Relaxed structures: CdGa2Se4

In CdGa2Se4, one Cd atom in 5 was replaced by Ag, Au or Tl. All runs used one cell of 35 atoms, in which the atoms and the lattice relaxed.

Ag substituting for Cd in CdGa2Se4 (I-4), 1 in 5, spin-polarized, relaxed in PBEsol (GPAW):
{"group": "I-4", "cell": {"a": 12.819, "c": 10.733}, "sites": [["Ag", "2a", 0, 0, 0], ["Cd", "8g", 0.1008, 0.7013, 0.5015], ["Ga", "2b", 0, 0, 0.5], ["Ga", "2c", 0, 0.5, 0.25], ["Ga", "8g", 0.0994, 0.1978, 0.7534], ["Ga", "8g", 0.1013, 0.6977, 0.9998], ["Se", "8g", 0.0385, 0.3548, 0.8597], ["Se", "8g", 0.0458, 0.8389, 0.133], ["Se", "8g", 0.0551, 0.8628, 0.6421], ["Se", "8g", 0.0594, 0.3438, 0.3585], ["Se", "8g", 0.2393, 0.7527, 0.8589]]}

Au substituting for Cd in CdGa2Se4 (I-4), 1 in 5, spin-polarized, relaxed in PBEsol (GPAW):
{"group": "I-4", "cell": {"a": 12.85, "c": 10.693}, "sites": [["Au", "2a", 0, 0, 0], ["Cd", "8g", 0.1007, 0.7017, 0.5023], ["Ga", "2b", 0, 0, 0.5], ["Ga", "2c", 0, 0.5, 0.25], ["Ga", "8g", 0.0986, 0.1971, 0.7548], ["Ga", "8g", 0.1027, 0.6961, 0.9977], ["Se", "8g", 0.0386, 0.3548, 0.8592], ["Se", "8g", 0.0463, 0.8386, 0.129], ["Se", "8g", 0.0552, 0.8634, 0.6428], ["Se", "8g", 0.0591, 0.3438, 0.3583], ["Se", "8g", 0.2406, 0.7519, 0.8577]]}

Tl substituting for Cd in CdGa2Se4 (I-4), 1 in 5, spin-polarized, relaxed in PBEsol (GPAW):
{"group": "I-4", "cell": {"a": 12.947, "c": 10.77}, "sites": [["Cd", "8g", 0.1026, 0.7015, 0.501], ["Ga", "2b", 0, 0, 0.5], ["Ga", "2c", 0, 0.5, 0.25], ["Ga", "8g", 0.0989, 0.6965, 0.0025], ["Ga", "8g", 0.1026, 0.2018, 0.7477], ["Se", "8g", 0.04, 0.3525, 0.8607], ["Se", "8g", 0.0481, 0.8285, 0.1511], ["Se", "8g", 0.0508, 0.8612, 0.64], ["Se", "8g", 0.0573, 0.3464, 0.3611], ["Se", "8g", 0.2352, 0.7537, 0.8635], ["Tl", "2a", 0, 0, 0]]}
